Relaxed structures: Pb3HfSn2O9

In Pb3HfSn2O9 at 10 GPa, every Sn atom was replaced by Zr or Nb. Each began in the structure of Pb3HfSn2O9, and the atoms and the lattice relaxed at 10 GPa within its symmetry.

Pb3HfZr2O9 (P4/mmm), at 10 GPa, relaxed in PBE (VASP):
{"group": "P4/mmm", "cell": {"a": 4.099, "c": 12.299}, "sites": [["Hf", "1d", 0.5, 0.5, 0.5], ["O", "1c", 0.5, 0.5, 0], ["O", "2e", 0, 0.5, 0.5], ["O", "2h", 0.5, 0.5, 0.3346], ["O", "4i", 0, 0.5, 0.1671], ["Pb", "1a", 0, 0, 0], ["Pb", "2g", 0, 0, 0.3343], ["Zr", "2h", 0.5, 0.5, 0.1672]]}

Pb3HfNb2O9 (P4/mmm), at 10 GPa, relaxed in PBE (VASP):
{"group": "P4/mmm", "cell": {"a": 4.034, "c": 12.127}, "sites": [["Hf", "1d", 0.5, 0.5, 0.5], ["Nb", "2h", 0.5, 0.5, 0.1641], ["O", "1c", 0.5, 0.5, 0], ["O", "2e", 0, 0.5, 0.5], ["O", "2h", 0.5, 0.5, 0.3305], ["O", "4i", 0, 0.5, 0.1639], ["Pb", "1a", 0, 0, 0], ["Pb", "2g", 0, 0, 0.334]]}
